Relaxed structures: In2GaAlS6

Hydrostatic pressure was applied to In2GaAlS6. The atoms and the lattice relaxed at each pressure.

In2GaAlS6 (P-6m2), unstable to distortion according to a learned potential, relaxed in PBEsol (GPAW):
{"group": "P-6m2", "cell": {"a": 3.96, "c": 15.274}, "sites": [["Al", "1a", 0, 0, 0], ["Ga", "1d", "1/3", "2/3", 0.5], ["In", "2i", "2/3", "1/3", 0.2482], ["S", "1e", "2/3", "1/3", 0], ["S", "1f", "2/3", "1/3", 0.5], ["S", "2g", 0, 0, 0.1597], ["S", "2h", "1/3", "2/3", 0.336]]}

In2GaAlS6 (P-6m2), at 1 GPa, relaxed in PBEsol (GPAW):
{"group": "P-6m2", "cell": {"a": 3.945, "c": 15.214}, "sites": [["Al", "1a", 0, 0, 0], ["Ga", "1d", "1/3", "2/3", 0.5], ["In", "2i", "2/3", "1/3", 0.2483], ["S", "1e", "2/3", "1/3", 0], ["S", "1f", "2/3", "1/3", 0.5], ["S", "2g", 0, 0, 0.1596], ["S", "2h", "1/3", "2/3", 0.3361]]}

In2GaAlS6 (P-6m2), at 2 GPa, relaxed in PBEsol (GPAW):
{"group": "P-6m2", "cell": {"a": 3.931, "c": 15.159}, "sites": [["Al", "1a", 0, 0, 0], ["Ga", "1d", "1/3", "2/3", 0.5], ["In", "2i", "2/3", "1/3", 0.2483], ["S", "1e", "2/3", "1/3", 0], ["S", "1f", "2/3", "1/3", 0.5], ["S", "2g", 0, 0, 0.1595], ["S", "2h", "1/3", "2/3", 0.3363]]}

In2GaAlS6 (P-6m2), at 3 GPa, relaxed in PBEsol (GPAW):
{"group": "P-6m2", "cell": {"a": 3.917, "c": 15.108}, "sites": [["Al", "1a", 0, 0, 0], ["Ga", "1d", "1/3", "2/3", 0.5], ["In", "2i", "2/3", "1/3", 0.2482], ["S", "1e", "2/3", "1/3", 0], ["S", "1f", "2/3", "1/3", 0.5], ["S", "2g", 0, 0, 0.1594], ["S", "2h", "1/3", "2/3", 0.3363]]}
